Relaxed structures: RbKCd2As2

In RbKCd2As2, one Rb atom in 4 was replaced by Sr or Ba. All runs used one cell of 24 atoms, in which the atoms and the lattice relaxed.

Sr substituting for Rb in RbKCd2As2 (P4mm), 1 in 4, relaxed in r2SCAN (VASP):
{"group": "I4mm", "cell": {"a": 9.299, "c": 15.906}, "sites": [["As", "2a", 0, 0, 0.2204], ["As", "2a", 0, 0, 0.7284], ["As", "4b", 0, 0.5, 0.2236], ["As", "8c", 0.2454, 0.2454, 0.927], ["Cd", "8d", 0, 0.2496, 0.3253], ["Cd", "8d", 0, 0.2569, 0.8222], ["K", "8c", 0.249, 0.249, 0.1536], ["Rb", "2a", 0, 0, 0.5034], ["Rb", "4b", 0, 0.5, 0.003], ["Sr", "2a", 0, 0, 0.9749]]}

Sr substituting for Rb in RbKCd2As2 (P4mm), 1 in 4, relaxed in PBEsol (VASP):
{"group": "I4mm", "cell": {"a": 9.167, "c": 15.892}, "sites": [["As", "2a", 0, 0, 0.2212], ["As", "2a", 0, 0, 0.727], ["As", "4b", 0, 0.5, 0.2228], ["As", "8c", 0.2454, 0.2454, 0.9277], ["Cd", "8d", 0, 0.2499, 0.3255], ["Cd", "8d", 0, 0.2564, 0.8223], ["K", "8c", 0.2482, 0.2482, 0.1537], ["Rb", "2a", 0, 0, 0.5027], ["Rb", "4b", 0, 0.5, 0.0028], ["Sr", "2a", 0, 0, 0.9743]]}

Ba substituting for Rb in RbKCd2As2 (P4mm), 1 in 4, relaxed in r2SCAN (VASP):
{"group": "I4mm", "cell": {"a": 9.392, "c": 15.723}, "sites": [["As", "2a", 0, 0, 0.2207], ["As", "2a", 0, 0, 0.7294], ["As", "4b", 0, 0.5, 0.2235], ["As", "8c", 0.2481, 0.2481, 0.925], ["Ba", "2a", 0, 0, 0.9843], ["Cd", "8d", 0, 0.2497, 0.3243], ["Cd", "8d", 0, 0.2568, 0.8225], ["K", "8c", 0.248, 0.248, 0.655], ["Rb", "2a", 0, 0, 0.502], ["Rb", "4b", 0, 0.5, 0.001]]}

Ba substituting for Rb in RbKCd2As2 (P4mm), 1 in 4, relaxed in PBEsol (VASP):
{"group": "I4mm", "cell": {"a": 9.251, "c": 15.712}, "sites": [["As", "2a", 0, 0, 0.2198], ["As", "2a", 0, 0, 0.7284], ["As", "4b", 0, 0.5, 0.2228], ["As", "8c", 0.2479, 0.2479, 0.926], ["Ba", "2a", 0, 0, 0.9837], ["Cd", "8d", 0, 0.2494, 0.3242], ["Cd", "8d", 0, 0.2566, 0.8229], ["K", "8c", 0.2484, 0.2484, 0.6549], ["Rb", "2a", 0, 0, 0.5016], ["Rb", "4b", 0, 0.5, 0.001]]}
